Crystal record: MoW2AlN4 (P3m1)

This crystal was built from NbW2AlN4 (P3m1; itself made from WN by substitution) by replacing Nb by Mo.

We optimised the atoms and lattice with plane-wave r2SCAN in our DFT code, keeping the symmetry. For comparison we relaxed it with the hybrid HSE06 (our DFT code), PBEsol (our DFT code) and the machine-learned potential PET-OMat-S.

Computing times, on virtual CPUs of a shared AMD EPYC server
Method | k-points | One run
r2SCAN (our DFT code) | 14×14×3 | 57 s on 1 CPU
r2SCAN (VASP) | 14×14×3 | not given
PBEsol (our DFT code) | 14×14×3 | 38 s on 1 CPU
r2SCAN+SOC (our DFT code) | 14×14×3 | 1.8 min on 1 CPU
mBEEF (VASP) | 14×14×3 | not given
HSE06 (our DFT code) | 11×11×3 | 55 s on 4 CPUs
PET-OMat-S | n/a | under 1 s on 1 CPU
PBEsol+DMFT (w2dynamics) | 18×18×4 | not given
One run is the wall time to compute the 8-atom cell from scratch, at fixed geometry with those k-points, plus any analysis of its bands, orbitals and charges, which differs between methods. DMFT's k-points and times are for primitive cells, which can have fewer atoms, and one run covers its bands and all the iterations of its loop.

HSE06 tends to make a metal's bands too wide and its moments too large, so a GGA is often nearer to measurement. The density of states is a broadened average over interpolated bands, and can be 20% or more from the value at the Fermi level itself.

data_MoW2AlN4
_symmetry_space_group_name_H-M 'P3m1'
_symmetry_Int_Tables_number 156
_cell_length_a 2.966
_cell_length_b 2.966
_cell_length_c 11.98
_cell_angle_alpha 90
_cell_angle_beta 90
_cell_angle_gamma 120
loop_
_atom_site_label
_atom_site_fract_x
_atom_site_fract_y
_atom_site_fract_z
N1 0 0 0.9904
N2 0.3333 0.6667 0.2609
N3 0 0 0.5167
N4 0.3333 0.6667 0.7802
Al1 0.3333 0.6667 0.9374
Mo1 0.3333 0.6667 0.423
W1 0 0 0.1616
W2 0 0 0.6798

At 0 K, PBEsol finds an imaginary vibration in a supercell of 400 atoms, which may only come from too few k-points.

Formation energy (eV/atom): r2SCAN gives −0.478, HSE06 gives −0.312, PBEsol gives −0.494, PET-OMat-S gives −0.452
Volume per atom (Å³): r2SCAN gives 11.40, HSE06 gives 11.28, PBEsol gives 11.29, PET-OMat-S gives 11.57
Bulk modulus (GPa): PBEsol gives 272, PET-OMat-S gives 256
Density of states at E_F (states/eV per atom): r2SCAN gives 0.55, HSE06 gives 0.41, PBEsol gives 0.57
Shear modulus (GPa): PBEsol gives 80, PET-OMat-S gives 61
Debye temperature from elasticity (K): PBEsol gives 423, PET-OMat-S gives 371

It has no band gap in r2SCAN, and the states at the Fermi level are mainly W d and Mo d. It has none in HSE06 either. Dynamical mean-field theory (PBEsol+DMFT in w2dynamics; U = 3.7 eV and J = 0.53 eV on Mo d; a static U of 6 eV on N p) describes the paramagnet at 600 K. Such results depend on U and J, and some true Mott insulators stay metals. The paramagnet is a Fermi liquid. It has a mass enhancement of 1.0 and no large unscreened d moment.